Computed properties of Fe3Co2Pt (P2/m)

The starting structure is that of CoFe (Pm-3m), with 1/3 of the Co replaced by Pt in one ordered arrangement.

The geometry is from PBE (420 eV cutoff) under symmetry constraints.

Computing times, on virtual CPUs of a shared Intel Xeon (Granite Rapids) server
Method | k-points | One run
PBE | 5×11×4 | 61 s on 16 CPUs
One run is the wall time to compute the 12-atom cell from scratch, at fixed geometry with those k-points, plus any analysis of its bands, orbitals and charges, which differs between methods.

The density of states is a broadened average over interpolated bands, and can be 20% or more from the value at the Fermi level itself. Bulk Fe3Co2Pt was computed with parallel spins. At its relaxed geometry under PBE, one antiparallel start ends about 55 meV per magnetic atom higher, and no other order was tried.

Formation energy (eV/atom): PBE gives −0.069
Spin moment per atom (μB): PBE gives 2.06
Volume per atom (Å³): PBE gives 12.43
Density of states within 0.4 eV of E_F (states/eV per atom): PBE gives 0.84

It has no band gap in PBE, and the states at the Fermi level are mainly Fe d and Co d. The force field EAM disagrees on the volume per atom, giving 11.51 Å³. The machine-learned potential MACE-MPA-0 has no result, as it relaxes the parent to another structure.

data_Fe3Co2Pt
_symmetry_space_group_name_H-M 'P2/m'
_symmetry_Int_Tables_number 10
_cell_length_a 6.44
_cell_length_b 2.791
_cell_length_c 8.46
_cell_angle_alpha 90
_cell_angle_beta 101.18
_cell_angle_gamma 90
loop_
_atom_site_label
_atom_site_fract_x
_atom_site_fract_y
_atom_site_fract_z
Fe1 0.046 0 0.2554
Fe2 0.3183 0 0.5634
Fe3 0.3385 0 0.0863
Co1 0.3622 0.5 0.3402
Co2 0 0.5 0.5
Co3 0 0.5 0
Pt1 0.6973 0.5 0.1819